Relaxed structures: CdSnP2

Biaxial strain was applied to CdSnP2 in the (001) plane. Positive strain is tensile. The atoms and the rest of the lattice relaxed, so that the only stress is the imposed one.

CdSnP2 (I-42d), relaxed in HSE06 (VASP):
{"group": "I-42d", "cell": {"a": 5.932, "c": 11.582}, "sites": [["Cd", "4a", 0, 0, 0], ["P", "8d", 0.2403, 0.75, 0.625], ["Sn", "4b", 0, 0, 0.5]]}

CdSnP2 (I-42d), -3% biaxial strain in the (001) plane, relaxed in HSE06 (VASP):
{"group": "I-42d", "cell": {"a": 5.754, "c": 11.965}, "sites": [["Cd", "4a", 0, 0, 0], ["P", "8d", 0.2425, 0.75, 0.625], ["Sn", "4b", 0, 0, 0.5]]}

CdSnP2 (I-42d), -3% biaxial strain in the (001) plane, relaxed in PBEsol (Quantum ESPRESSO):
{"group": "I-42d", "cell": {"a": 5.703, "c": 11.947}, "sites": [["Cd", "4a", 0, 0, 0], ["P", "8d", 0.2477, 0.75, 0.625], ["Sn", "4b", 0, 0, 0.5]]}

CdSnP2 (I-42d), -3% biaxial strain in the (001) plane, relaxed in r2SCAN (VASP):
{"group": "I-42d", "cell": {"a": 5.755, "c": 11.987}, "sites": [["Cd", "4a", 0, 0, 0], ["P", "8d", 0.2439, 0.75, 0.625], ["Sn", "4b", 0, 0, 0.5]]}

CdSnP2 (I-42d), -1.5% biaxial strain in the (001) plane, relaxed in HSE06 (VASP):
{"group": "I-42d", "cell": {"a": 5.843, "c": 11.776}, "sites": [["Cd", "4a", 0, 0, 0], ["P", "8d", 0.2414, 0.75, 0.625], ["Sn", "4b", 0, 0, 0.5]]}

CdSnP2 (I-42d), -1.5% biaxial strain in the (001) plane, relaxed in PBEsol (Quantum ESPRESSO):
{"group": "I-42d", "cell": {"a": 5.791, "c": 11.748}, "sites": [["Cd", "4a", 0, 0, 0], ["P", "8d", 0.2467, 0.75, 0.625], ["Sn", "4b", 0, 0, 0.5]]}

CdSnP2 (I-42d), -1.5% biaxial strain in the (001) plane, relaxed in r2SCAN (VASP):
{"group": "I-42d", "cell": {"a": 5.844, "c": 11.793}, "sites": [["Cd", "4a", 0, 0, 0], ["P", "8d", 0.2429, 0.75, 0.625], ["Sn", "4b", 0, 0, 0.5]]}

CdSnP2 (I-42d), +1.5% biaxial strain in the (001) plane, relaxed in HSE06 (VASP):
{"group": "I-42d", "cell": {"a": 6.021, "c": 11.385}, "sites": [["Cd", "4a", 0, 0, 0], ["P", "8d", 0.2392, 0.75, 0.625], ["Sn", "4b", 0, 0, 0.5]]}

CdSnP2 (I-42d), +1.5% biaxial strain in the (001) plane, relaxed in PBEsol (Quantum ESPRESSO):
{"group": "I-42d", "cell": {"a": 5.968, "c": 11.338}, "sites": [["Cd", "4a", 0, 0, 0], ["P", "8d", 0.2447, 0.75, 0.625], ["Sn", "4b", 0, 0, 0.5]]}

CdSnP2 (I-42d), +1.5% biaxial strain in the (001) plane, relaxed in r2SCAN (VASP):
{"group": "I-42d", "cell": {"a": 6.022, "c": 11.393}, "sites": [["Cd", "4a", 0, 0, 0], ["P", "8d", 0.2407, 0.75, 0.625], ["Sn", "4b", 0, 0, 0.5]]}

CdSnP2 (I-42d), +3% biaxial strain in the (001) plane, relaxed in HSE06 (VASP):
{"group": "I-42d", "cell": {"a": 6.11, "c": 11.182}, "sites": [["Cd", "4a", 0, 0, 0], ["P", "8d", 0.2379, 0.75, 0.625], ["Sn", "4b", 0, 0, 0.5]]}

CdSnP2 (I-42d), +3% biaxial strain in the (001) plane, relaxed in PBEsol (Quantum ESPRESSO):
{"group": "I-42d", "cell": {"a": 6.056, "c": 11.123}, "sites": [["Cd", "4a", 0, 0, 0], ["P", "8d", 0.2436, 0.75, 0.625], ["Sn", "4b", 0, 0, 0.5]]}

CdSnP2 (I-42d), +3% biaxial strain in the (001) plane, relaxed in r2SCAN (VASP):
{"group": "I-42d", "cell": {"a": 6.111, "c": 11.184}, "sites": [["Cd", "4a", 0, 0, 0], ["P", "8d", 0.2395, 0.75, 0.625], ["Sn", "4b", 0, 0, 0.5]]}

CdSnP2 (I-42d), +3% biaxial strain in the (001) plane, other dimensions held, relaxed in HSE06 (VASP):
{"group": "I-42d", "cell": {"a": 6.11, "c": 11.583}, "sites": [["Cd", "4a", 0, 0, 0], ["P", "8d", 0.2375, 0.75, 0.625], ["Sn", "4b", 0, 0, 0.5]]}

CdSnP2 (I-42d), +3% biaxial strain in the (001) plane, other dimensions held, relaxed in PBEsol (Quantum ESPRESSO):
{"group": "I-42d", "cell": {"a": 6.056, "c": 11.546}, "sites": [["Cd", "4a", 0, 0, 0], ["P", "8d", 0.2434, 0.75, 0.625], ["Sn", "4b", 0, 0, 0.5]]}

CdSnP2 (I-42d), +3% biaxial strain in the (001) plane, other dimensions held, relaxed in r2SCAN (VASP):
{"group": "I-42d", "cell": {"a": 6.111, "c": 11.598}, "sites": [["Cd", "4a", 0, 0, 0], ["P", "8d", 0.2392, 0.75, 0.625], ["Sn", "4b", 0, 0, 0.5]]}
